Relaxed structures: WReO6

Hydrostatic pressure was applied to WReO6. The atoms and the lattice relaxed at each pressure.

WReO6 (P4/mmm), at 3 GPa, relaxed in PBE (VASP):
{"group": "P4/mmm", "cell": {"a": 3.798, "c": 7.6}, "sites": [["O", "2e", 0, 0.5, 0.5], ["O", "2f", 0, 0.5, 0], ["O", "2g", 0, 0, 0.2527], ["Re", "1b", 0, 0, 0.5], ["W", "1a", 0, 0, 0]]}

WReO6 (P4/mmm), at 6 GPa, relaxed in PBE (VASP):
{"group": "P4/mmm", "cell": {"a": 3.783, "c": 7.57}, "sites": [["O", "2e", 0, 0.5, 0.5], ["O", "2f", 0, 0.5, 0], ["O", "2g", 0, 0, 0.2526], ["Re", "1b", 0, 0, 0.5], ["W", "1a", 0, 0, 0]]}

WReO6 (P4/mmm), at 9 GPa, relaxed in PBE (VASP):
{"group": "P4/mmm", "cell": {"a": 3.769, "c": 7.542}, "sites": [["O", "2e", 0, 0.5, 0.5], ["O", "2f", 0, 0.5, 0], ["O", "2g", 0, 0, 0.2525], ["Re", "1b", 0, 0, 0.5], ["W", "1a", 0, 0, 0]]}

WReO6 (P4/mmm), at 12 GPa, relaxed in PBE (VASP) (doubtful):
{"group": "P4/mmm", "cell": {"a": 3.756, "c": 7.515}, "sites": [["O", "2e", 0, 0.5, 0.5], ["O", "2f", 0, 0.5, 0], ["O", "2g", 0, 0, 0.2525], ["Re", "1b", 0, 0, 0.5], ["W", "1a", 0, 0, 0]]}
